Relaxed structures: Co2FeAl

In Co2FeAl, one Fe atom in 8 was replaced by Cu, Zn or Ru. All runs used one cell of 32 atoms, in which the atoms and the lattice relaxed.

Cu substituting for Fe in Co2FeAl (Fm-3m), 1 in 8, spin-polarized, relaxed in r2SCAN:
{"group": "Fm-3m", "cell": {"a": 11.332}, "sites": [["Al", "8c", 0.25, 0.25, 0.25], ["Al", "24e", 0, 0, 0.2513], ["Co", "32f", 0.1246, 0.1246, 0.1246], ["Co", "32f", 0.1251, 0.1251, 0.3749], ["Cu", "4a", 0, 0, 0], ["Fe", "4b", 0, 0, 0.5], ["Fe", "24d", 0, 0.25, 0.25]]}

Cu substituting for Fe in Co2FeAl (Fm-3m), 1 in 8, spin-polarized, relaxed in PBEsol:
{"group": "Fm-3m", "cell": {"a": 11.238}, "sites": [["Al", "8c", 0.25, 0.25, 0.25], ["Al", "24e", 0, 0, 0.2477], ["Co", "32f", 0.1246, 0.1246, 0.3754], ["Co", "32f", 0.1271, 0.1271, 0.1271], ["Cu", "4a", 0, 0, 0], ["Fe", "4b", 0, 0, 0.5], ["Fe", "24d", 0, 0.25, 0.25]]}

Zn substituting for Fe in Co2FeAl (Fm-3m), 1 in 8, spin-polarized, relaxed in r2SCAN:
{"group": "Fm-3m", "cell": {"a": 11.326}, "sites": [["Al", "8c", 0.25, 0.25, 0.25], ["Al", "24e", 0, 0, 0.2498], ["Co", "32f", 0.1249, 0.1249, 0.3751], ["Co", "32f", 0.1267, 0.1267, 0.1267], ["Fe", "4b", 0, 0, 0.5], ["Fe", "24d", 0, 0.25, 0.25], ["Zn", "4a", 0, 0, 0]]}

Zn substituting for Fe in Co2FeAl (Fm-3m), 1 in 8, spin-polarized, relaxed in PBEsol:
{"group": "Fm-3m", "cell": {"a": 11.252}, "sites": [["Al", "8c", 0.25, 0.25, 0.25], ["Al", "24e", 0, 0, 0.2493], ["Co", "32f", 0.1248, 0.1248, 0.3752], ["Co", "32f", 0.1272, 0.1272, 0.1272], ["Fe", "4b", 0, 0, 0.5], ["Fe", "24d", 0, 0.25, 0.25], ["Zn", "4a", 0, 0, 0]]}

Ru substituting for Fe in Co2FeAl (Fm-3m), 1 in 8, spin-polarized, relaxed in r2SCAN:
{"group": "Fm-3m", "cell": {"a": 11.366}, "sites": [["Al", "8c", 0.25, 0.25, 0.25], ["Al", "24e", 0, 0, 0.2509], ["Co", "32f", 0.125, 0.125, 0.375], ["Co", "32f", 0.1262, 0.1262, 0.1262], ["Fe", "4b", 0, 0, 0.5], ["Fe", "24d", 0, 0.25, 0.25], ["Ru", "4a", 0, 0, 0]]}

Ru substituting for Fe in Co2FeAl (Fm-3m), 1 in 8, spin-polarized, relaxed in PBEsol:
{"group": "Fm-3m", "cell": {"a": 11.297}, "sites": [["Al", "8c", 0.25, 0.25, 0.25], ["Al", "24e", 0, 0, 0.2504], ["Co", "32f", 0.1249, 0.1249, 0.3751], ["Co", "32f", 0.1266, 0.1266, 0.1266], ["Fe", "4b", 0, 0, 0.5], ["Fe", "24d", 0, 0.25, 0.25], ["Ru", "4a", 0, 0, 0]]}

Ru substituting for Fe in Co2FeAl (Fm-3m), 1 in 8, spin-polarized, relaxed in r2SCAN+rVV10:
{"group": "Fm-3m", "cell": {"a": 11.336}, "sites": [["Al", "8c", 0.25, 0.25, 0.25], ["Al", "24e", 0, 0, 0.2509], ["Co", "32f", 0.125, 0.125, 0.375], ["Co", "32f", 0.1262, 0.1262, 0.1262], ["Fe", "4b", 0, 0, 0.5], ["Fe", "24d", 0, 0.25, 0.25], ["Ru", "4a", 0, 0, 0]]}
